Relaxed structures: LaAg6Al2

In LaAg6Al2, one Al atom in 8 was replaced by Ga, Ge or Sn. All runs used one cell of 36 atoms, in which the atoms and the lattice relaxed.

LaAg6Al2 (P4/mmm), relaxed in r2SCAN:
{"group": "P4/mmm", "cell": {"a": 4.548, "c": 8.584}, "sites": [["Ag", "1b", 0, 0, 0.5], ["Ag", "1d", 0.5, 0.5, 0.5], ["Ag", "4i", 0, 0.5, 0.3003], ["Al", "2h", 0.5, 0.5, 0.1501], ["La", "1a", 0, 0, 0]]}

LaAg6Al2 (P4/mmm), relaxed in PBEsol:
{"group": "P4/mmm", "cell": {"a": 4.48, "c": 8.553}, "sites": [["Ag", "1b", 0, 0, 0.5], ["Ag", "1d", 0.5, 0.5, 0.5], ["Ag", "4i", 0, 0.5, 0.3005], ["Al", "2h", 0.5, 0.5, 0.15], ["La", "1a", 0, 0, 0]]}

LaAg6Al2 (P4/mmm), relaxed in HSE06:
{"group": "P4/mmm", "cell": {"a": 4.565, "c": 8.646}, "sites": [["Ag", "1b", 0, 0, 0.5], ["Ag", "1d", 0.5, 0.5, 0.5], ["Ag", "4i", 0, 0.5, 0.2986], ["Al", "2h", 0.5, 0.5, 0.1485], ["La", "1a", 0, 0, 0]]}

Ga substituting for Al in LaAg6Al2 (P4/mmm), 1 in 8, relaxed in r2SCAN:
{"group": "I4mm", "cell": {"a": 9.08, "c": 17.195}, "sites": [["Ag", "2a", 0, 0, 0.0009], ["Ag", "2a", 0, 0, 0.5023], ["Ag", "4b", 0, 0.5, 0.4985], ["Ag", "8c", 0.2498, 0.2498, 0.5], ["Ag", "8d", 0, 0.2469, 0.3999], ["Ag", "8d", 0, 0.2487, 0.9001], ["Ag", "8d", 0, 0.2516, 0.1], ["Ag", "8d", 0, 0.2518, 0.6002], ["Al", "2a", 0, 0, 0.1734], ["Al", "2a", 0, 0, 0.6743], ["Al", "2a", 0, 0, 0.824], ["Al", "4b", 0, 0.5, 0.1766], ["Al", "4b", 0, 0.5, 0.3264], ["Ga", "2a", 0, 0, 0.3191], ["La", "8c", 0.2494, 0.2494, 0.2504]]}

Ga substituting for Al in LaAg6Al2 (P4/mmm), 1 in 8, relaxed in PBEsol:
{"group": "I4mm", "cell": {"a": 8.942, "c": 17.139}, "sites": [["Ag", "2a", 0, 0, 0.001], ["Ag", "2a", 0, 0, 0.5021], ["Ag", "4b", 0, 0.5, 0.4985], ["Ag", "8c", 0.2498, 0.2498, 0.5], ["Ag", "8d", 0, 0.2469, 0.3999], ["Ag", "8d", 0, 0.2487, 0.9002], ["Ag", "8d", 0, 0.2516, 0.0999], ["Ag", "8d", 0, 0.2518, 0.6001], ["Al", "2a", 0, 0, 0.1736], ["Al", "2a", 0, 0, 0.6743], ["Al", "2a", 0, 0, 0.8239], ["Al", "4b", 0, 0.5, 0.1768], ["Al", "4b", 0, 0.5, 0.3264], ["Ga", "2a", 0, 0, 0.3192], ["La", "8c", 0.2493, 0.2493, 0.2505]]}

Ga substituting for Al in LaAg6Al2 (P4/mmm), 1 in 8, relaxed in HSE06:
{"group": "I4mm", "cell": {"a": 9.118, "c": 17.312}, "sites": [["Ag", "2a", 0, 0, 0.001], ["Ag", "2a", 0, 0, 0.5021], ["Ag", "4b", 0, 0.5, 0.4985], ["Ag", "8c", 0.2499, 0.2499, 0.5], ["Ag", "8d", 0, 0.2474, 0.3992], ["Ag", "8d", 0, 0.2487, 0.8993], ["Ag", "8d", 0, 0.2516, 0.1008], ["Ag", "8d", 0, 0.2517, 0.601], ["Al", "2a", 0, 0, 0.174], ["Al", "2a", 0, 0, 0.675], ["Al", "2a", 0, 0, 0.8232], ["Al", "4b", 0, 0.5, 0.1774], ["Al", "4b", 0, 0.5, 0.3256], ["Ga", "2a", 0, 0, 0.3189], ["La", "8c", 0.2494, 0.2494, 0.2504]]}

Ge substituting for Al in LaAg6Al2 (P4/mmm), 1 in 8, relaxed in r2SCAN:
{"group": "I4mm", "cell": {"a": 9.012, "c": 17.426}, "sites": [["Ag", "2a", 0, 0, 0.0018], ["Ag", "2a", 0, 0, 0.5051], ["Ag", "4b", 0, 0.5, 0.4968], ["Ag", "8c", 0.2498, 0.2498, 0.5001], ["Ag", "8d", 0, 0.2448, 0.3998], ["Ag", "8d", 0, 0.2473, 0.8997], ["Ag", "8d", 0, 0.2536, 0.6008], ["Ag", "8d", 0, 0.2538, 0.1003], ["Al", "2a", 0, 0, 0.1709], ["Al", "2a", 0, 0, 0.6743], ["Al", "2a", 0, 0, 0.8221], ["Al", "4b", 0, 0.5, 0.1789], ["Al", "4b", 0, 0.5, 0.3271], ["Ge", "2a", 0, 0, 0.3132], ["La", "8c", 0.2475, 0.2475, 0.2511]]}

Ge substituting for Al in LaAg6Al2 (P4/mmm), 1 in 8, relaxed in PBEsol:
{"group": "I4mm", "cell": {"a": 8.866, "c": 17.394}, "sites": [["Ag", "2a", 0, 0, 0.0021], ["Ag", "2a", 0, 0, 0.5047], ["Ag", "4b", 0, 0.5, 0.4966], ["Ag", "8c", 0.2497, 0.2497, 0.5], ["Ag", "8d", 0, 0.2442, 0.3995], ["Ag", "8d", 0, 0.2469, 0.8998], ["Ag", "8d", 0, 0.2539, 0.6007], ["Ag", "8d", 0, 0.254, 0.1002], ["Al", "2a", 0, 0, 0.1715], ["Al", "2a", 0, 0, 0.6742], ["Al", "2a", 0, 0, 0.8214], ["Al", "4b", 0, 0.5, 0.1795], ["Al", "4b", 0, 0.5, 0.3272], ["Ge", "2a", 0, 0, 0.3133], ["La", "8c", 0.2472, 0.2472, 0.2512]]}

Ge substituting for Al in LaAg6Al2 (P4/mmm), 1 in 8, relaxed in HSE06:
{"group": "I4mm", "cell": {"a": 9.009, "c": 17.687}, "sites": [["Ag", "2a", 0, 0, 0.0023], ["Ag", "2a", 0, 0, 0.5053], ["Ag", "4b", 0, 0.5, 0.4962], ["Ag", "8c", 0.2498, 0.2498, 0.5001], ["Ag", "8d", 0, 0.2442, 0.3986], ["Ag", "8d", 0, 0.2467, 0.8987], ["Ag", "8d", 0, 0.2541, 0.6018], ["Ag", "8d", 0, 0.2544, 0.1013], ["Al", "2a", 0, 0, 0.1719], ["Al", "2a", 0, 0, 0.6749], ["Al", "2a", 0, 0, 0.8204], ["Al", "4b", 0, 0.5, 0.1807], ["Al", "4b", 0, 0.5, 0.3264], ["Ge", "2a", 0, 0, 0.3122], ["La", "8c", 0.2468, 0.2468, 0.2513]]}

Sn substituting for Al in LaAg6Al2 (P4/mmm), 1 in 8, relaxed in r2SCAN:
{"group": "I4mm", "cell": {"a": 9.113, "c": 17.285}, "sites": [["Ag", "2a", 0, 0, 0.5022], ["Ag", "2a", 0, 0, 0.9997], ["Ag", "4b", 0, 0.5, 0.0005], ["Ag", "8c", 0.2491, 0.2491, 0.0006], ["Ag", "8d", 0, 0.25, 0.8998], ["Ag", "8d", 0, 0.2507, 0.6001], ["Ag", "8d", 0, 0.2534, 0.0995], ["Ag", "8d", 0, 0.2554, 0.4034], ["Al", "2a", 0, 0, 0.1654], ["Al", "2a", 0, 0, 0.6749], ["Al", "2a", 0, 0, 0.8248], ["Al", "4b", 0, 0.5, 0.176], ["Al", "4b", 0, 0.5, 0.325], ["La", "8c", 0.2489, 0.2489, 0.7497], ["Sn", "2a", 0, 0, 0.3176]]}

Sn substituting for Al in LaAg6Al2 (P4/mmm), 1 in 8, relaxed in PBEsol:
{"group": "I4mm", "cell": {"a": 8.978, "c": 17.216}, "sites": [["Ag", "2a", 0, 0, 0.0004], ["Ag", "2a", 0, 0, 0.5021], ["Ag", "4b", 0, 0.5, 0.4999], ["Ag", "8c", 0.2492, 0.2492, 0.0006], ["Ag", "8d", 0, 0.2494, 0.9], ["Ag", "8d", 0, 0.2512, 0.6], ["Ag", "8d", 0, 0.254, 0.0994], ["Ag", "8d", 0, 0.2542, 0.4032], ["Al", "2a", 0, 0, 0.1653], ["Al", "2a", 0, 0, 0.6746], ["Al", "2a", 0, 0, 0.8242], ["Al", "4b", 0, 0.5, 0.1767], ["Al", "4b", 0, 0.5, 0.3254], ["La", "8c", 0.2491, 0.2491, 0.7498], ["Sn", "2a", 0, 0, 0.3168]]}

Sn substituting for Al in LaAg6Al2 (P4/mmm), 1 in 8, relaxed in HSE06:
{"group": "I4mm", "cell": {"a": 9.139, "c": 17.43}, "sites": [["Ag", "2a", 0, 0, 0.0003], ["Ag", "2a", 0, 0, 0.5023], ["Ag", "4b", 0, 0.5, 0.4999], ["Ag", "8c", 0.2491, 0.2491, 0.0006], ["Ag", "8d", 0, 0.2494, 0.899], ["Ag", "8d", 0, 0.2511, 0.6009], ["Ag", "8d", 0, 0.2541, 0.1004], ["Ag", "8d", 0, 0.2546, 0.4022], ["Al", "2a", 0, 0, 0.1656], ["Al", "2a", 0, 0, 0.6755], ["Al", "2a", 0, 0, 0.8236], ["Al", "4b", 0, 0.5, 0.1773], ["Al", "4b", 0, 0.5, 0.3246], ["La", "8c", 0.2493, 0.2493, 0.75], ["Sn", "2a", 0, 0, 0.3166]]}
